PdCoGeSi (P4mm)

PdCoGeSi was built from PdNiGeSi (Pmm2; itself made from NiSi by substitution) by replacing Ni by Co.

The geometry is from PBEsol (GPAW, 650 eV cutoff) under symmetry constraints. Values from the machine-learned potential SevenNet-l3i5 follow a separate relaxation.

Computing times, on virtual CPUs of a shared server
Method | k-points | One run
PBEsol (GPAW) | 12×12×8 | 2.7 min on 2 CPUs
SevenNet-l3i5 | n/a | under 1 s on 1 CPU
One run is the wall time to compute the 4-atom cell from scratch, at fixed geometry with those k-points, plus any analysis of its bands, orbitals and charges, which differs between methods.

The density of states is a broadened average over interpolated bands, and can be 20% or more from the value at the Fermi level itself. The Fermi velocity is from interpolated bands, which at times puts it 10 to 20% too low. The spins were started parallel, and another order may lie lower.

Property | PBEsol | SevenNet-l3i5
Formation energy (eV/atom) | n/a | −0.249
Spin moment per atom (μB) | 0.03 | n/a
Volume per atom (Å³) | 13.24 | 13.97
Bulk modulus (GPa) | n/a | 132
Density of states at E_F (states/eV per atom) | 0.55 | n/a
Mean Fermi velocity (10⁵ m/s) | 3.2 | n/a

It has no band gap in PBEsol, and the states at the Fermi level are mainly Co d. Local-orbital PBEsol in the program CP2K has no result, as it failed a test of convergence.

At 0 K, SevenNet-l3i5 finds it unstable, with imaginary vibration in a supercell of 64 atoms (down to 38i cm⁻¹).

The crystal is tetragonal (P4mm). Its primitive cell in POSCAR format:
PdCoGeSi
1.0
3.2526 0 0
0 3.2526 0
0 0 5.0049
Si Co Ge Pd
1 1 1 1
Direct
0.5 0.5 0.8485
0.5 0.5 0.3232
0 0 0.1661
0 0 0.6622